Relaxed structures: VS2

In VS2, a fraction x of the V atoms was replaced by Cr. Every composition used one cell of 9 atoms with 3 of these sites, and the atoms and the lattice relaxed.

VS2 (P-3m1), spin-polarized, relaxed in r2SCAN+rVV10:
{"group": "P-3m1", "cell": {"a": 3.256, "c": 5.749}, "sites": [["S", "2d", "1/3", "2/3", 0.7527], ["V", "1a", 0, 0, 0]]}

V2CrS6 (P-31m), spin-polarized, relaxed in rVV10:
{"group": "P-31m", "cell": {"a": 5.629, "c": 5.813}, "sites": [["Cr", "1a", 0, 0, 0], ["S", "6k", 0, 0.3333, 0.7508], ["V", "2c", "1/3", "2/3", 0]]}

VCr2S6 (P-31m), spin-polarized, unstable to distortion according to a learned potential, relaxed in rVV10:
{"group": "P-31m", "cell": {"a": 5.802, "c": 5.52}, "sites": [["Cr", "2c", "1/3", "2/3", 0], ["S", "6k", 0, 0.3336, 0.7501], ["V", "1a", 0, 0, 0]]}

CrS2 (P-3m1), spin-polarized, relaxed in r2SCAN+rVV10:
{"group": "P-3m1", "cell": {"a": 3.35, "c": 5.318}, "sites": [["Cr", "1a", 0, 0, 0], ["S", "2d", "1/3", "2/3", 0.2514]]}
